Relaxed structures: InGaBP3

Biaxial strain was applied to InGaBP3 in the (0001) plane. Positive strain is tensile. Indices refer to the conventional cell of the ordered crystal (P63mc). The atoms and the rest of the lattice relaxed, so that the only stress is the imposed one.

InGaBP3 (P63mc), relaxed in HSE06 (our DFT code):
{"group": "P6_3mc", "cell": {"a": 3.722, "c": 18.967}, "sites": [["B", "2b", "1/3", "2/3", 0.0075], ["Ga", "2b", "1/3", "2/3", 0.6584], ["In", "2b", "1/3", "2/3", 0.3414], ["P", "2b", "1/3", "2/3", 0.1119], ["P", "2b", "1/3", "2/3", 0.475], ["P", "2b", "1/3", "2/3", 0.7809]]}

InGaBP3 (P63mc), -1% biaxial strain in the (0001) plane, relaxed in r2SCAN (our DFT code):
{"group": "P6_3mc", "cell": {"a": 3.69, "c": 19.037}, "sites": [["B", "2b", "1/3", "2/3", 0.0077], ["Ga", "2b", "1/3", "2/3", 0.6587], ["In", "2b", "1/3", "2/3", 0.3419], ["P", "2b", "1/3", "2/3", 0.1119], ["P", "2b", "1/3", "2/3", 0.4749], ["P", "2b", "1/3", "2/3", 0.78]]}

InGaBP3 (P63mc), -1% biaxial strain in the (0001) plane, relaxed in PBEsol (our DFT code):
{"group": "P6_3mc", "cell": {"a": 3.665, "c": 18.992}, "sites": [["B", "2b", "1/3", "2/3", 0.007], ["Ga", "2b", "1/3", "2/3", 0.6586], ["In", "2b", "1/3", "2/3", 0.3428], ["P", "2b", "1/3", "2/3", 0.1111], ["P", "2b", "1/3", "2/3", 0.4755], ["P", "2b", "1/3", "2/3", 0.7799]]}

InGaBP3 (P63mc), -1% biaxial strain in the (0001) plane, relaxed in r2SCAN+rVV10 (our DFT code):
{"group": "P6_3mc", "cell": {"a": 3.676, "c": 19.009}, "sites": [["B", "2b", "1/3", "2/3", 0.0075], ["Ga", "2b", "1/3", "2/3", 0.6588], ["In", "2b", "1/3", "2/3", 0.3421], ["P", "2b", "1/3", "2/3", 0.1118], ["P", "2b", "1/3", "2/3", 0.4749], ["P", "2b", "1/3", "2/3", 0.7799]]}

InGaBP3 (P63mc), -1% biaxial strain in the (0001) plane, relaxed in HSE06 (our DFT code):
{"group": "P6_3mc", "cell": {"a": 3.685, "c": 19.032}, "sites": [["B", "2b", "1/3", "2/3", 0.0073], ["Ga", "2b", "1/3", "2/3", 0.6586], ["In", "2b", "1/3", "2/3", 0.3421], ["P", "2b", "1/3", "2/3", 0.1114], ["P", "2b", "1/3", "2/3", 0.4751], ["P", "2b", "1/3", "2/3", 0.7804]]}

InGaBP3 (P63mc), -2% biaxial strain in the (0001) plane, relaxed in r2SCAN (our DFT code):
{"group": "P6_3mc", "cell": {"a": 3.652, "c": 19.102}, "sites": [["B", "2b", "1/3", "2/3", 0.0076], ["Ga", "2b", "1/3", "2/3", 0.659], ["In", "2b", "1/3", "2/3", 0.3425], ["P", "2b", "1/3", "2/3", 0.1114], ["P", "2b", "1/3", "2/3", 0.475], ["P", "2b", "1/3", "2/3", 0.7796]]}

InGaBP3 (P63mc), -2% biaxial strain in the (0001) plane, relaxed in PBEsol (our DFT code):
{"group": "P6_3mc", "cell": {"a": 3.627, "c": 19.072}, "sites": [["B", "2b", "1/3", "2/3", 0.0069], ["Ga", "2b", "1/3", "2/3", 0.6588], ["In", "2b", "1/3", "2/3", 0.3437], ["P", "2b", "1/3", "2/3", 0.1105], ["P", "2b", "1/3", "2/3", 0.4757], ["P", "2b", "1/3", "2/3", 0.7794]]}

InGaBP3 (P63mc), -2% biaxial strain in the (0001) plane, relaxed in r2SCAN+rVV10 (our DFT code):
{"group": "P6_3mc", "cell": {"a": 3.639, "c": 19.075}, "sites": [["B", "2b", "1/3", "2/3", 0.0074], ["Ga", "2b", "1/3", "2/3", 0.6591], ["In", "2b", "1/3", "2/3", 0.3428], ["P", "2b", "1/3", "2/3", 0.1113], ["P", "2b", "1/3", "2/3", 0.475], ["P", "2b", "1/3", "2/3", 0.7794]]}

InGaBP3 (P63mc), -2% biaxial strain in the (0001) plane, relaxed in HSE06 (our DFT code):
{"group": "P6_3mc", "cell": {"a": 3.648, "c": 19.098}, "sites": [["B", "2b", "1/3", "2/3", 0.0072], ["Ga", "2b", "1/3", "2/3", 0.6589], ["In", "2b", "1/3", "2/3", 0.3428], ["P", "2b", "1/3", "2/3", 0.1109], ["P", "2b", "1/3", "2/3", 0.4752], ["P", "2b", "1/3", "2/3", 0.78]]}

InGaBP3 (P63mc), -3% biaxial strain in the (0001) plane, relaxed in r2SCAN (our DFT code):
{"group": "P6_3mc", "cell": {"a": 3.615, "c": 19.167}, "sites": [["B", "2b", "1/3", "2/3", 0.0075], ["Ga", "2b", "1/3", "2/3", 0.6592], ["In", "2b", "1/3", "2/3", 0.3432], ["P", "2b", "1/3", "2/3", 0.1109], ["P", "2b", "1/3", "2/3", 0.4751], ["P", "2b", "1/3", "2/3", 0.7791]]}

InGaBP3 (P63mc), -3% biaxial strain in the (0001) plane, relaxed in PBEsol (our DFT code):
{"group": "P6_3mc", "cell": {"a": 3.59, "c": 19.161}, "sites": [["B", "2b", "1/3", "2/3", 0.0068], ["Ga", "2b", "1/3", "2/3", 0.6589], ["In", "2b", "1/3", "2/3", 0.3447], ["P", "2b", "1/3", "2/3", 0.1098], ["P", "2b", "1/3", "2/3", 0.4759], ["P", "2b", "1/3", "2/3", 0.7789]]}

InGaBP3 (P63mc), -3% biaxial strain in the (0001) plane, relaxed in GAM (VASP):
{"group": "P6_3mc", "cell": {"a": 3.632, "c": 19.212}, "sites": [["B", "2b", "1/3", "2/3", 0.0073], ["Ga", "2b", "1/3", "2/3", 0.659], ["In", "2b", "1/3", "2/3", 0.3427], ["P", "2b", "1/3", "2/3", 0.1103], ["P", "2b", "1/3", "2/3", 0.4755], ["P", "2b", "1/3", "2/3", 0.7801]]}

InGaBP3 (P63mc), -3% biaxial strain in the (0001) plane, relaxed in r2SCAN+rVV10 (our DFT code):
{"group": "P6_3mc", "cell": {"a": 3.602, "c": 19.144}, "sites": [["B", "2b", "1/3", "2/3", 0.0073], ["Ga", "2b", "1/3", "2/3", 0.6593], ["In", "2b", "1/3", "2/3", 0.3435], ["P", "2b", "1/3", "2/3", 0.1107], ["P", "2b", "1/3", "2/3", 0.4751], ["P", "2b", "1/3", "2/3", 0.779]]}

InGaBP3 (P63mc), -3% biaxial strain in the (0001) plane, relaxed in HSE06 (our DFT code):
{"group": "P6_3mc", "cell": {"a": 3.61, "c": 19.167}, "sites": [["B", "2b", "1/3", "2/3", 0.0071], ["Ga", "2b", "1/3", "2/3", 0.6592], ["In", "2b", "1/3", "2/3", 0.3434], ["P", "2b", "1/3", "2/3", 0.1104], ["P", "2b", "1/3", "2/3", 0.4753], ["P", "2b", "1/3", "2/3", 0.7796]]}

InGaBP3 (P63mc), -3% biaxial strain in the (0001) plane, other dimensions held, relaxed in r2SCAN (our DFT code):
{"group": "P6_3mc", "cell": {"a": 3.615, "c": 18.973}, "sites": [["B", "2b", "1/3", "2/3", 0.0072], ["Ga", "2b", "1/3", "2/3", 0.6591], ["In", "2b", "1/3", "2/3", 0.3431], ["P", "2b", "1/3", "2/3", 0.1111], ["P", "2b", "1/3", "2/3", 0.4751], ["P", "2b", "1/3", "2/3", 0.7793]]}

InGaBP3 (P63mc), -3% biaxial strain in the (0001) plane, other dimensions held, relaxed in PBEsol (our DFT code):
{"group": "P6_3mc", "cell": {"a": 3.59, "c": 18.916}, "sites": [["B", "2b", "1/3", "2/3", 0.0065], ["Ga", "2b", "1/3", "2/3", 0.6588], ["In", "2b", "1/3", "2/3", 0.3444], ["P", "2b", "1/3", "2/3", 0.1102], ["P", "2b", "1/3", "2/3", 0.4759], ["P", "2b", "1/3", "2/3", 0.7792]]}

InGaBP3 (P63mc), -3% biaxial strain in the (0001) plane, other dimensions held, relaxed in r2SCAN+rVV10 (our DFT code):
{"group": "P6_3mc", "cell": {"a": 3.602, "c": 18.942}, "sites": [["B", "2b", "1/3", "2/3", 0.0071], ["Ga", "2b", "1/3", "2/3", 0.6592], ["In", "2b", "1/3", "2/3", 0.3434], ["P", "2b", "1/3", "2/3", 0.111], ["P", "2b", "1/3", "2/3", 0.4751], ["P", "2b", "1/3", "2/3", 0.7792]]}

InGaBP3 (P63mc), -3% biaxial strain in the (0001) plane, other dimensions held, relaxed in HSE06 (our DFT code):
{"group": "P6_3mc", "cell": {"a": 3.61, "c": 18.966}, "sites": [["B", "2b", "1/3", "2/3", 0.0069], ["Ga", "2b", "1/3", "2/3", 0.6591], ["In", "2b", "1/3", "2/3", 0.3434], ["P", "2b", "1/3", "2/3", 0.1107], ["P", "2b", "1/3", "2/3", 0.4753], ["P", "2b", "1/3", "2/3", 0.7797]]}
